Relaxed structures: PtCuOSe

Biaxial strain was applied to PtCuOSe in the (10-10) plane. Positive strain is tensile. Indices refer to the conventional cell of the ordered crystal (R3m). The atoms and the rest of the lattice relaxed, so that the only stress is the imposed one.

PtCuOSe (R3m), -0.5% biaxial strain in the (10-10) plane, relaxed in PBEsol (VASP):
{"group": "Cm", "cell": {"a": 5.322, "b": 3.028, "c": 7.167, "beta": 104.48}, "sites": [["Cu", "2a", 0.4834, 0, 0.4511], ["O", "2a", 0.1082, 0, 0.3191], ["Pt", "2a", 0.0112, 0, 0.0321], ["Se", "2a", 0.3972, 0.5, 0.6977]]}

PtCuOSe (R3m), -1% biaxial strain in the (10-10) plane, relaxed in PBEsol (VASP):
{"group": "Cm", "cell": {"a": 5.377, "b": 3.013, "c": 7.144, "beta": 104.89}, "sites": [["Cu", "2a", 0.0167, 0.5, 0.5486], ["O", "2a", 0.39, 0.5, 0.6801], ["Pt", "2a", 0.4886, 0.5, 0.9681], ["Se", "2a", 0.1048, 0, 0.3032]]}

PtCuOSe (R3m), -1.5% biaxial strain in the (10-10) plane, relaxed in PBEsol (VASP):
{"group": "Cm", "cell": {"a": 5.431, "b": 2.998, "c": 7.118, "beta": 105.2}, "sites": [["Cu", "2a", 0.483, 0, 0.4515], ["O", "2a", 0.1121, 0, 0.3208], ["Pt", "2a", 0.012, 0, 0.0318], ["Se", "2a", 0.3928, 0.5, 0.6959]]}

PtCuOSe (R3m), -1.5% biaxial strain in the (10-10) plane, other dimensions held, relaxed in PBEsol (VASP):
{"group": "Cm", "cell": {"a": 5.271, "b": 2.998, "c": 7.091, "beta": 104.35}, "sites": [["Cu", "2a", 0.4838, 0, 0.4521], ["O", "2a", 0.1087, 0, 0.3196], ["Pt", "2a", 0.011, 0, 0.0316], ["Se", "2a", 0.3964, 0.5, 0.6967]]}
